Relaxed structures: WMoN2

Biaxial strain was applied to WMoN2 in the (0001) plane. Positive strain is tensile. The atoms and the rest of the lattice relaxed, so that the only stress is the imposed one.

WMoN2 (P-3m1), +0.8% biaxial strain in the (0001) plane, relaxed in PBE (VASP):
{"group": "P-3m1", "cell": {"a": 2.882, "c": 5.716}, "sites": [["Mo", "1a", 0, 0, 0], ["N", "2d", "1/3", "2/3", 0.7482], ["W", "1b", 0, 0, 0.5]]}

WMoN2 (P-3m1), +1.6% biaxial strain in the (0001) plane, relaxed in PBE (VASP):
{"group": "P-3m1", "cell": {"a": 2.905, "c": 5.689}, "sites": [["Mo", "1a", 0, 0, 0], ["N", "2d", "1/3", "2/3", 0.7478], ["W", "1b", 0, 0, 0.5]]}

WMoN2 (P-3m1), +2.4% biaxial strain in the (0001) plane, relaxed in PBE (VASP):
{"group": "P-3m1", "cell": {"a": 2.927, "c": 5.665}, "sites": [["Mo", "1a", 0, 0, 0], ["N", "2d", "1/3", "2/3", 0.7475], ["W", "1b", 0, 0, 0.5]]}

WMoN2 (P-3m1), +2.4% biaxial strain in the (0001) plane, other dimensions held, relaxed in PBE (VASP):
{"group": "P-3m1", "cell": {"a": 2.927, "c": 5.745}, "sites": [["Mo", "1a", 0, 0, 0], ["N", "2d", "1/3", "2/3", 0.7472], ["W", "1b", 0, 0, 0.5]]}
